Relaxed structures: BaNiGa2

In BaNiGa2, a fraction x of the Ni atoms was replaced by Co. Every composition used one cell of 16 atoms with 4 of these sites, and the atoms and the lattice relaxed.

BaNiGa2 (P21/m), relaxed in r2SCAN (doubtful: the k-mesh, or the interpolation on it, may be too coarse):
{"group": "P2_1/m", "cell": {"a": 4.087, "b": 7.092, "c": 6.382, "beta": 108.62}, "sites": [["Ba", "2e", 0.0409, 0.75, 0.0822], ["Ga", "4f", 0.3123, 0.5619, 0.6249], ["Ni", "2e", 0.2241, 0.25, 0.448]]}

BaNiGa2 (P21/m), relaxed in PBEsol (doubtful: the k-mesh, or the interpolation on it, may be too coarse):
{"group": "P2_1/m", "cell": {"a": 4.057, "b": 7.052, "c": 6.253, "beta": 108.89}, "sites": [["Ba", "2e", 0.0413, 0.75, 0.0836], ["Ga", "4f", 0.3155, 0.5607, 0.6312], ["Ni", "2e", 0.2236, 0.25, 0.4471]]}

Ba2CoNiGa4 (P-1), relaxed in PBEsol (doubtful: the k-mesh, or the interpolation on it, may be too coarse):
{"group": "P-1", "cell": {"a": 6.211, "b": 8.123, "c": 8.131, "alpha": 119.88, "beta": 99.5, "gamma": 99.42}, "sites": [["Ba", "2i", 0.0817, 0.8944, 0.6444], ["Ba", "2i", 0.0858, 0.3971, 0.1468], ["Co", "2i", 0.4373, 0.2344, 0.4843], ["Ga", "2i", 0.3687, 0.3723, 0.81], ["Ga", "2i", 0.3707, 0.0624, 0.1249], ["Ga", "2i", 0.3723, 0.5626, 0.621], ["Ga", "2i", 0.3744, 0.874, 0.3152], ["Ni", "2i", 0.443, 0.7356, 0.9856]]}

Ba4Co3NiGa8 (Cm), relaxed in PBEsol (doubtful: the k-mesh, or the interpolation on it, may be too coarse):
{"group": "Cm", "cell": {"a": 8.145, "b": 14.042, "c": 6.194, "beta": 109.18}, "sites": [["Ba", "2a", 0.3947, 0.5, 0.0826], ["Ba", "2a", 0.3977, 0, 0.0866], ["Ba", "4b", 0.354, 0.25, 0.9166], ["Co", "2a", 0.2663, 0.5, 0.566], ["Co", "4b", 0.4839, 0.2501, 0.4354], ["Ga", "4b", 0.0306, 0.0951, 0.6266], ["Ga", "4b", 0.0331, 0.4047, 0.6282], ["Ga", "4b", 0.218, 0.1567, 0.3717], ["Ga", "4b", 0.2186, 0.3452, 0.3748], ["Ni", "2a", 0.2646, 0, 0.5581]]}

BaCoGa2 (P21/m), relaxed in r2SCAN (doubtful: the k-mesh, or the interpolation on it, may be too coarse):
{"group": "P2_1/m", "cell": {"a": 4.094, "b": 7.05, "c": 6.338, "beta": 108.82}, "sites": [["Ba", "2e", 0.0423, 0.75, 0.0839], ["Co", "2e", 0.2189, 0.25, 0.4374], ["Ga", "4f", 0.3099, 0.5622, 0.6198]]}

BaCoGa2 (P21/m), relaxed in PBEsol (doubtful: the k-mesh, or the interpolation on it, may be too coarse):
{"group": "P2_1/m", "cell": {"a": 4.073, "b": 7.006, "c": 6.182, "beta": 109.21}, "sites": [["Ba", "2e", 0.043, 0.75, 0.0848], ["Co", "2e", 0.2169, 0.25, 0.4333], ["Ga", "4f", 0.3129, 0.5605, 0.626]]}
